Relaxed structures: MgPd4Zn2Ga

One point defect at a time was put into MgPd4Zn2Ga: Ga-on-Zn antisite (next to 4 Mg and 8 Pd); Pd vacancy. The perfect cell has 32 atoms. Its lattice was held, and the atoms relaxed.

MgPd4Zn2Ga (P4/mmm), relaxed in r2SCAN:
{"group": "P4/mmm", "cell": {"a": 4.073, "c": 6.968}, "sites": [["Ga", "1d", 0.5, 0.5, 0.5], ["Mg", "1a", 0, 0, 0], ["Pd", "4i", 0, 0.5, 0.2604], ["Zn", "1b", 0, 0, 0.5], ["Zn", "1c", 0.5, 0.5, 0]]}

MgPd4Zn2Ga (P4/mmm), relaxed in PBEsol:
{"group": "P4/mmm", "cell": {"a": 4.047, "c": 6.957}, "sites": [["Ga", "1d", 0.5, 0.5, 0.5], ["Mg", "1a", 0, 0, 0], ["Pd", "4i", 0, 0.5, 0.2608], ["Zn", "1b", 0, 0, 0.5], ["Zn", "1c", 0.5, 0.5, 0]]}

MgPd4Zn2Ga (P4/mmm), relaxed in r2SCAN+rVV10:
{"group": "P4/mmm", "cell": {"a": 4.054, "c": 6.945}, "sites": [["Ga", "1d", 0.5, 0.5, 0.5], ["Mg", "1a", 0, 0, 0], ["Pd", "4i", 0, 0.5, 0.26], ["Zn", "1b", 0, 0, 0.5], ["Zn", "1c", 0.5, 0.5, 0]]}

A neutral Ga-on-Zn antisite (next to 4 Mg and 8 Pd) in MgPd4Zn2Ga (P4/mmm), 32-atom cell, relaxed in r2SCAN:
{"group": "I4/mmm", "cell": {"a": 8.146, "c": 13.937}, "sites": [["Ga", "2b", 0, 0, 0.5], ["Ga", "4d", 0, 0.5, 0.25], ["Ga", "4e", 0, 0, 0.2488], ["Mg", "8h", 0.2479, 0.2479, 0], ["Pd", "16n", 0, 0.2491, 0.3708], ["Pd", "16n", 0, 0.2507, 0.1305], ["Zn", "2a", 0, 0, 0], ["Zn", "4c", 0, 0.5, 0], ["Zn", "8f", 0.25, 0.25, 0.25]]}

A neutral Ga-on-Zn antisite (next to 4 Mg and 8 Pd) in MgPd4Zn2Ga (P4/mmm), 32-atom cell, relaxed in PBEsol:
{"group": "I4/mmm", "cell": {"a": 8.093, "c": 13.914}, "sites": [["Ga", "2b", 0, 0, 0.5], ["Ga", "4d", 0, 0.5, 0.25], ["Ga", "4e", 0, 0, 0.2491], ["Mg", "8h", 0.2476, 0.2476, 0], ["Pd", "16n", 0, 0.2492, 0.3708], ["Pd", "16n", 0, 0.2506, 0.1308], ["Zn", "2a", 0, 0, 0], ["Zn", "4c", 0, 0.5, 0], ["Zn", "8f", 0.25, 0.25, 0.25]]}

A neutral Ga-on-Zn antisite (next to 4 Mg and 8 Pd) in MgPd4Zn2Ga (P4/mmm), 32-atom cell, relaxed in r2SCAN+rVV10:
{"group": "I4/mmm", "cell": {"a": 8.108, "c": 13.89}, "sites": [["Ga", "2b", 0, 0, 0.5], ["Ga", "4d", 0, 0.5, 0.25], ["Ga", "4e", 0, 0, 0.2488], ["Mg", "8h", 0.2479, 0.2479, 0], ["Pd", "16n", 0, 0.2492, 0.3709], ["Pd", "16n", 0, 0.2507, 0.1304], ["Zn", "2a", 0, 0, 0], ["Zn", "4c", 0, 0.5, 0], ["Zn", "8f", 0.25, 0.25, 0.25]]}

A neutral Pd vacancy in MgPd4Zn2Ga (P4/mmm), 32-atom cell, relaxed in r2SCAN:
{"group": "Imm2", "cell": {"a": 8.146, "b": 8.146, "c": 13.937}, "sites": [["Ga", "4d", 0, 0.2473, 0.4989], ["Ga", "4d", 0, 0.2502, 0.9986], ["Mg", "4c", 0.2418, 0, 0.2542], ["Mg", "4c", 0.2489, 0, 0.7499], ["Pd", "2a", 0, 0, 0.12], ["Pd", "2a", 0, 0, 0.62], ["Pd", "2a", 0, 0, 0.8815], ["Pd", "2b", 0, 0.5, 0.1163], ["Pd", "2b", 0, 0.5, 0.3795], ["Pd", "2b", 0, 0.5, 0.6232], ["Pd", "2b", 0, 0.5, 0.88], ["Pd", "8e", 0.2467, 0.2505, 0.381], ["Pd", "8e", 0.25, 0.2504, 0.1198], ["Zn", "4c", 0.2416, 0, 0.4957], ["Zn", "4c", 0.2482, 0.5, 0.501], ["Zn", "4d", 0, 0.2515, 0.7513], ["Zn", "4d", 0, 0.256, 0.2483]]}

A neutral Pd vacancy in MgPd4Zn2Ga (P4/mmm), 32-atom cell, relaxed in PBEsol:
{"group": "Imm2", "cell": {"a": 8.093, "b": 8.093, "c": 13.914}, "sites": [["Ga", "4d", 0, 0.2468, 0.4987], ["Ga", "4d", 0, 0.2502, 0.9988], ["Mg", "4c", 0.2411, 0, 0.2546], ["Mg", "4c", 0.2492, 0, 0.7498], ["Pd", "2a", 0, 0, 0.1197], ["Pd", "2a", 0, 0, 0.6201], ["Pd", "2a", 0, 0, 0.8814], ["Pd", "2b", 0, 0.5, 0.116], ["Pd", "2b", 0, 0.5, 0.3799], ["Pd", "2b", 0, 0.5, 0.6229], ["Pd", "2b", 0, 0.5, 0.8804], ["Pd", "8e", 0.2474, 0.2511, 0.3812], ["Pd", "8e", 0.2498, 0.2496, 0.6196], ["Zn", "4c", 0.2413, 0, 0.4957], ["Zn", "4c", 0.2482, 0.5, 0.501], ["Zn", "4d", 0, 0.2518, 0.7512], ["Zn", "4d", 0, 0.2562, 0.2484]]}

A neutral Pd vacancy in MgPd4Zn2Ga (P4/mmm), 32-atom cell, relaxed in r2SCAN+rVV10:
{"group": "Imm2", "cell": {"a": 8.108, "b": 8.108, "c": 13.89}, "sites": [["Ga", "4d", 0, 0.2469, 0.4988], ["Ga", "4d", 0, 0.2503, 0.9986], ["Mg", "4c", 0.2413, 0, 0.2543], ["Mg", "4c", 0.2491, 0, 0.7499], ["Pd", "2a", 0, 0, 0.12], ["Pd", "2a", 0, 0, 0.6204], ["Pd", "2a", 0, 0, 0.8812], ["Pd", "2b", 0, 0.5, 0.1164], ["Pd", "2b", 0, 0.5, 0.3795], ["Pd", "2b", 0, 0.5, 0.6233], ["Pd", "2b", 0, 0.5, 0.8799], ["Pd", "8e", 0.2467, 0.2505, 0.3808], ["Pd", "8e", 0.25, 0.2496, 0.6199], ["Zn", "4c", 0.2413, 0, 0.4957], ["Zn", "4c", 0.2481, 0.5, 0.5009], ["Zn", "4d", 0, 0.2517, 0.7513], ["Zn", "4d", 0, 0.2557, 0.2485]]}
